Relaxed structures: Ga2AlAs3

In Ga2AlAs3, every As atom was replaced by N, P or Sb. Each began in the structure of Ga2AlAs3, and the atoms and the lattice relaxed within its symmetry.

Ga2AlAs3 (I-4m2), relaxed in AM05 (VASP):
{"group": "I-4m2", "cell": {"a": 4.017, "c": 17.01}, "sites": [["Al", "2a", 0, 0, 0], ["As", "2c", 0, 0.5, 0.25], ["As", "4f", 0, 0.5, 0.5834], ["Ga", "4e", 0, 0, 0.3331]]}

Ga2AlAs3 (I-4m2), relaxed in LDA (CP2K):
{"group": "I-4m2", "cell": {"a": 3.981, "c": 16.847}, "sites": [["Al", "2a", 0, 0, 0], ["As", "2c", 0, 0.5, 0.25], ["As", "4f", 0, 0.5, 0.5831], ["Ga", "4e", 0, 0, 0.3332]]}

Ga2AlN3 (I-4m2), relaxed in rSCAN (VASP):
{"group": "I-4m2", "cell": {"a": 3.151, "c": 13.347}, "sites": [["Al", "2a", 0, 0, 0], ["Ga", "4e", 0, 0, 0.3354], ["N", "2c", 0, 0.5, 0.25], ["N", "4f", 0, 0.5, 0.5785]]}

Ga2AlP3 (I-4m2), relaxed in rSCAN (VASP):
{"group": "I-4m2", "cell": {"a": 3.861, "c": 16.342}, "sites": [["Al", "2a", 0, 0, 0], ["Ga", "4e", 0, 0, 0.3333], ["P", "2c", 0, 0.5, 0.25], ["P", "4f", 0, 0.5, 0.5832]]}

Ga2AlSb3 (I-4m2), relaxed in AM05 (VASP):
{"group": "I-4m2", "cell": {"a": 4.35, "c": 18.41}, "sites": [["Al", "2a", 0, 0, 0], ["Ga", "4e", 0, 0, 0.3328], ["Sb", "2c", 0, 0.5, 0.25], ["Sb", "4f", 0, 0.5, 0.5842]]}

Ga2AlSb3 (I-4m2), relaxed in rSCAN (VASP):
{"group": "I-4m2", "cell": {"a": 4.357, "c": 18.414}, "sites": [["Al", "2a", 0, 0, 0], ["Ga", "4e", 0, 0, 0.3329], ["Sb", "2c", 0, 0.5, 0.25], ["Sb", "4f", 0, 0.5, 0.5839]]}

Ga2AlP3 (I-4m2), held on the lattice of Ga2AlAs3, relaxed in r2SCAN (our DFT code):
{"group": "I-4m2", "cell": {"a": 4.012, "c": 16.994}, "sites": [["Al", "2a", 0, 0, 0], ["Ga", "4e", 0, 0, 0.3332], ["P", "2c", 0, 0.5, 0.25], ["P", "4f", 0, 0.5, 0.5831]]}

Ga2AlP3 (I-4m2), held on the lattice of Ga2AlAs3, relaxed in rSCAN (VASP):
{"group": "I-4m2", "cell": {"a": 4.017, "c": 16.997}, "sites": [["Al", "2a", 0, 0, 0], ["Ga", "4e", 0, 0, 0.3332], ["P", "2c", 0, 0.5, 0.25], ["P", "4f", 0, 0.5, 0.5829]]}

Ga2AlP3 (I-4m2), held on the lattice of Ga2AlAs3, relaxed in LDA (CP2K):
{"group": "I-4m2", "cell": {"a": 3.981, "c": 16.848}, "sites": [["Al", "2a", 0, 0, 0], ["Ga", "4e", 0, 0, 0.3331], ["P", "2c", 0, 0.5, 0.25], ["P", "4f", 0, 0.5, 0.5833]]}
